Relaxed structures: Hf2Ti2SnS10

Biaxial strain was applied to Hf2Ti2SnS10 in the (100) plane. Positive strain is tensile. Indices refer to the conventional cell of the ordered crystal (C2/m). The atoms and the rest of the lattice relaxed, so that the only stress is the imposed one.

Hf2Ti2SnS10 (C2/m), relaxed in rev-vdW-DF2 (VASP):
{"group": "C2/m", "cell": {"a": 21.885, "b": 3.546, "c": 8.445, "beta": 105.12}, "sites": [["Hf", "4i", 0.1974, 0, 0.5965], ["S", "4i", 0.0115, 0.5, 0.222], ["S", "4i", 0.0832, 0, 0.5969], ["S", "4i", 0.121, 0, 0.0118], ["S", "4i", 0.1827, 0.5, 0.3779], ["S", "4i", 0.217, 0.5, 0.8194], ["Sn", "2a", 0, 0, 0], ["Ti", "4i", 0.1068, 0.5, 0.8084]]}

Hf2Ti2SnS10 (C2/m), +0.8% biaxial strain in the (100) plane, relaxed in r2SCAN+D3(BJ) (VASP):
{"group": "C2/m", "cell": {"a": 21.785, "b": 3.576, "c": 8.537, "beta": 104.65}, "sites": [["Hf", "4i", 0.1975, 0, 0.5976], ["S", "4i", 0.0121, 0.5, 0.2158], ["S", "4i", 0.0834, 0, 0.601], ["S", "4i", 0.1195, 0, 0.0078], ["S", "4i", 0.1833, 0.5, 0.384], ["S", "4i", 0.2157, 0.5, 0.815], ["Sn", "2a", 0, 0, 0], ["Ti", "4i", 0.1052, 0.5, 0.8071]]}

Hf2Ti2SnS10 (C2/m), +0.8% biaxial strain in the (100) plane, relaxed in rev-vdW-DF2 (VASP):
{"group": "C2/m", "cell": {"a": 21.771, "b": 3.574, "c": 8.513, "beta": 105.07}, "sites": [["Hf", "4i", 0.1973, 0, 0.5965], ["S", "4i", 0.0117, 0.5, 0.2197], ["S", "4i", 0.083, 0, 0.5997], ["S", "4i", 0.1214, 0, 0.01], ["S", "4i", 0.1823, 0.5, 0.3805], ["S", "4i", 0.2174, 0.5, 0.8171], ["Sn", "2a", 0, 0, 0], ["Ti", "4i", 0.107, 0.5, 0.8089]]}

Hf2Ti2SnS10 (C2/m), +1.6% biaxial strain in the (100) plane, relaxed in r2SCAN+D3(BJ) (VASP):
{"group": "C2/m", "cell": {"a": 21.669, "b": 3.604, "c": 8.605, "beta": 104.56}, "sites": [["Hf", "4i", 0.1975, 0, 0.5977], ["S", "4i", 0.0123, 0.5, 0.2136], ["S", "4i", 0.0831, 0, 0.6035], ["S", "4i", 0.1198, 0, 0.0058], ["S", "4i", 0.1829, 0.5, 0.3866], ["S", "4i", 0.216, 0.5, 0.8126], ["Sn", "2a", 0, 0, 0], ["Ti", "4i", 0.1052, 0.5, 0.8073]]}

Hf2Ti2SnS10 (C2/m), +1.6% biaxial strain in the (100) plane, relaxed in rev-vdW-DF2 (VASP):
{"group": "C2/m", "cell": {"a": 21.66, "b": 3.603, "c": 8.58, "beta": 104.99}, "sites": [["Hf", "4i", 0.1972, 0, 0.5965], ["S", "4i", 0.0119, 0.5, 0.2175], ["S", "4i", 0.0827, 0, 0.6022], ["S", "4i", 0.1218, 0, 0.008], ["S", "4i", 0.182, 0.5, 0.383], ["S", "4i", 0.2178, 0.5, 0.8146], ["Sn", "2a", 0, 0, 0], ["Ti", "4i", 0.1071, 0.5, 0.8092]]}

Hf2Ti2SnS10 (C2/m), +2.4% biaxial strain in the (100) plane, relaxed in r2SCAN+D3(BJ) (VASP):
{"group": "C2/m", "cell": {"a": 21.558, "b": 3.632, "c": 8.674, "beta": 104.41}, "sites": [["Hf", "4i", 0.1975, 0, 0.5977], ["S", "4i", 0.0125, 0.5, 0.2114], ["S", "4i", 0.0828, 0, 0.606], ["S", "4i", 0.12, 0, 0.0038], ["S", "4i", 0.1826, 0.5, 0.3892], ["S", "4i", 0.2163, 0.5, 0.8103], ["Sn", "2a", 0, 0, 0], ["Ti", "4i", 0.1053, 0.5, 0.8074]]}

Hf2Ti2SnS10 (C2/m), +2.4% biaxial strain in the (100) plane, relaxed in rev-vdW-DF2 (VASP):
{"group": "C2/m", "cell": {"a": 21.554, "b": 3.631, "c": 8.648, "beta": 104.84}, "sites": [["Hf", "4i", 0.1971, 0, 0.5964], ["S", "4i", 0.012, 0.5, 0.2152], ["S", "4i", 0.0824, 0, 0.6049], ["S", "4i", 0.122, 0, 0.0061], ["S", "4i", 0.1817, 0.5, 0.3856], ["S", "4i", 0.2181, 0.5, 0.8121], ["Sn", "2a", 0, 0, 0], ["Ti", "4i", 0.1072, 0.5, 0.8095]]}

Hf2Ti2SnS10 (C2/m), +2.4% biaxial strain in the (100) plane, other dimensions held, relaxed in r2SCAN+D3(BJ) (VASP):
{"group": "C2/m", "cell": {"a": 21.938, "b": 3.632, "c": 8.673, "beta": 105.04}, "sites": [["Hf", "4i", 0.1974, 0, 0.5973], ["S", "4i", 0.0113, 0.5, 0.2116], ["S", "4i", 0.0842, 0, 0.6049], ["S", "4i", 0.1191, 0, 0.0038], ["S", "4i", 0.1838, 0.5, 0.3884], ["S", "4i", 0.2153, 0.5, 0.8108], ["Sn", "2a", 0, 0, 0], ["Ti", "4i", 0.1057, 0.5, 0.8076]]}

Hf2Ti2SnS10 (C2/m), +2.4% biaxial strain in the (100) plane, other dimensions held, relaxed in rev-vdW-DF2 (VASP):
{"group": "C2/m", "cell": {"a": 21.921, "b": 3.631, "c": 8.648, "beta": 105.46}, "sites": [["Hf", "4i", 0.197, 0, 0.596], ["S", "4i", 0.0108, 0.5, 0.2154], ["S", "4i", 0.0838, 0, 0.6037], ["S", "4i", 0.1211, 0, 0.006], ["S", "4i", 0.1829, 0.5, 0.3848], ["S", "4i", 0.2171, 0.5, 0.8126], ["Sn", "2a", 0, 0, 0], ["Ti", "4i", 0.1077, 0.5, 0.8098]]}
